Relaxed structures: Bi2Sb4Se3Te6

Sheets with different numbers of (001) layers were taken from layered Bi2Sb4Se3Te6, stacked as in the bulk. Indices refer to the conventional cell of the ordered crystal (C2/m). On the hexagonal axes of the simpler crystal in which Sb and Bi aren't told apart, (001) is of the type {0001}. Each sheet stands free in vacuum, and its atoms and in-plane lattice relaxed.

Bi2Sb4Se3Te6 (C2/m), relaxed in PBE+D3(BJ) (VASP):
{"group": "C2/m", "cell": {"a": 21.967, "b": 4.224, "c": 10.975, "beta": 116.42}, "sites": [["Bi", "4i", 0.2368, 0.5, 0.3166], ["Sb", "4i", 0.0701, 0, 0.3195], ["Sb", "4i", 0.0946, 0.5, 0.682], ["Se", "2c", 0, 0, 0.5], ["Se", "4i", 0.165, 0.5, 0.4995], ["Te", "4i", 0.0233, 0.5, 0.8569], ["Te", "4i", 0.1373, 0, 0.1364], ["Te", "4i", 0.1881, 0, 0.8617]]}

A sheet of Bi2Sb4Se3Te6 (C2/m), 1 layer, relaxed in PBE+D3(BJ) (VASP):
15
Lattice="11.1222 0.0001 0 -0.7926 4.1234 0 0 0 20.1478" pbc="T T F"
Te 4.673 0.898 6.513
Te 0.793 2.29 6.539
Te 8.028 3.681 6.463
Sb 0.01 0.002 8.269
Bi 7.154 1.375 8.25
Sb 3.144 2.742 8.285
Se 2.384 0.458 10.074
Se 9.559 1.838 10.061
Se 5.538 3.202 10.086
Sb 4.757 0.914 11.879
Sb 0.83 2.298 11.863
Bi 7.943 3.665 11.898
Te 0.094 0.018 13.634
Te 3.182 2.749 13.609
Te 7.069 1.359 13.685

A sheet of Bi2Sb4Se3Te6 (C2/m), 2 layers, relaxed in PBE+D3(BJ) (VASP):
30
Lattice="11.1452 -0.0009 0 -0.7946 4.1338 0 0 0 29.9736" pbc="T T F"
Te 8.042 3.689 6.429
Te 4.675 0.899 6.488
Te 0.792 2.295 6.507
Sb 0.009 0.002 8.23
Bi 7.169 1.378 8.21
Sb 3.146 2.748 8.25
Se 2.371 0.456 10.044
Se 9.578 1.841 10.021
Se 5.544 3.209 10.039
Sb 4.758 0.915 11.815
Sb 0.825 2.302 11.831
Bi 7.958 3.673 11.844
Te 0.074 0.014 13.608
Te 7.077 1.36 13.625
Te 3.196 2.758 13.557
Te 2.477 0.476 16.349
Te 9.48 1.822 16.365
Te 5.563 3.213 16.416
Bi 0.801 2.297 18.13
Sb 7.934 3.668 18.143
Sb 4.796 0.922 18.159
Se 7.182 1.381 19.93
Se 3.215 2.761 19.934
Se 10.326 4.128 19.952
Sb 9.545 1.835 21.744
Sb 5.613 3.222 21.723
Bi 2.384 0.458 21.763
Te 4.879 0.938 23.486
Te 0.717 2.281 23.544
Te 7.968 3.675 23.467
